Relaxed structures: NaHg

Hydrostatic pressure was applied to NaHg. The atoms and the lattice relaxed at each pressure.

NaHg (Cmcm), at 1 GPa, relaxed in PBEsol (Quantum ESPRESSO):
{"group": "Cmcm", "cell": {"a": 6.747, "b": 10.852, "c": 5.115}, "sites": [["Hg", "8g", 0.2237, 0.0844, 0.75], ["Na", "4c", 0, 0.1765, 0.25], ["Na", "4c", 0, 0.3593, 0.75]]}

NaHg (Cmcm), at 2 GPa, relaxed in PBEsol (Quantum ESPRESSO):
{"group": "Cmcm", "cell": {"a": 6.481, "b": 10.888, "c": 5.086}, "sites": [["Hg", "8g", 0.2495, 0.4182, 0.25], ["Na", "4c", 0, 0.1616, 0.25], ["Na", "4c", 0, 0.3378, 0.75]]}

NaHg (Cmcm), at 3 GPa, relaxed in PBEsol (Quantum ESPRESSO):
{"group": "Cmcm", "cell": {"a": 6.411, "b": 10.794, "c": 5.046}, "sites": [["Hg", "8g", 0.2499, 0.0819, 0.75], ["Na", "4c", 0, 0.1628, 0.25], ["Na", "4c", 0, 0.3374, 0.75]]}

NaHg (started in Cmcm), at 4 GPa, relaxed in PBEsol (Quantum ESPRESSO):
{"group": "Pmma", "cell": {"a": 5.012, "b": 3.175, "c": 5.353}, "sites": [["Hg", "2f", 0.25, 0.5, 0.836], ["Na", "2e", 0.25, 0, 0.3267]]}
